Computed properties of Ir4BiSb3Se4 (R3)

This crystal was derived from IrBiSe (P213) by replacing 75% of the Bi by Sb in an ordered pattern.

How was it computed?
The geometry is from HSE06 (VASP, 450 eV cutoff) under symmetry constraints. Values from r2SCAN (VASP) and the machine-learned potential PET-MAD-S 1.6 follow a separate relaxation.

Computing times, on virtual CPUs of a shared Intel Xeon server
Method | k-points | One run
HSE06 (VASP) | 2×2×2 | 5.2 min on 4 CPUs
r2SCAN (VASP) | 4×4×4 | 3.2 min on 1 CPU
TASK (VASP) | 4×4×4 | 2.3 min on 1 CPU
HSEsol (VASP) | 2×2×2 | 5.8 min on 2 CPUs
PET-MAD-S 1.6 | n/a | under 1 s on 1 CPU
One run is the wall time to compute the 12-atom cell from scratch, at fixed geometry with those k-points, plus any analysis of its bands, orbitals and charges, which differs between methods. Semilocal runs correct the energies, forces and stresses of HSE06 (VASP) for a coarse k-mesh, and a single run's time leaves them out.

Spin-orbit coupling is left out of the properties listed below, though the crystal holds Bi, Ir and Sb. Optical values are for the mean permittivity over polarisations, from direct transitions, broadened by 0.1 eV or more, and lack excitons, local fields and phonons. They have a k-mesh of their own (6×6×6), which can leave them a few per cent off. For HSE06 they come from its own bands, often on a coarser mesh. The onset of absorption is not the band gap. In tests on known crystals, it was typically 23% too low in PBEsol and 8% too low in r2SCAN, but 9% too high with the hybrid HSE06. The HSE06 k-mesh is coarse, which can put its gap about 0.1 eV off.

Where are the atoms?
The crystal is trigonal (R3). Its primitive cell in POSCAR format:
Ir4BiSb3Se4
1.0
3.5898 5.0768 0.027
3.6119 -2.5306 4.3831
3.5898 -2.5618 -4.3831
Se Ir Sb Bi
4 4 3 1
Direct
0.6176 0.6187 0.6207
0.8813 0.3793 0.1176
0.1207 0.8824 0.3813
0.3777 0.1223 0.8777
0.0131 0.0075 0.0019
0.4925 0.9981 0.5131
0.5019 0.4869 0.9925
0.9938 0.5062 0.4938
0.3741 0.3763 0.3758
0.1237 0.6242 0.8741
0.8758 0.1259 0.6237
0.6278 0.8722 0.1278

What does the calculation predict?
Method | Band gap (eV) | Formation energy (eV/atom) | Volume per atom (Å³) | Onset of strong absorption (10 per μm), in eV
HSE06 | 1.60 | −0.614 | 20.03 | 2.31
r2SCAN | 1.09 | −0.497 | 20.45 | 1.77
PET-MAD-S 1.6 | n/a | −0.482 | 20.59 | n/a

In HSE06 the gap is indirect.

What is known of its stability?
At 0 K, PET-MAD-S 1.6 finds no imaginary vibration at the zone centre. Its HSE06 energy of mixing from IrBiSe and IrSbSe in the P213 structure is +5 meV/atom.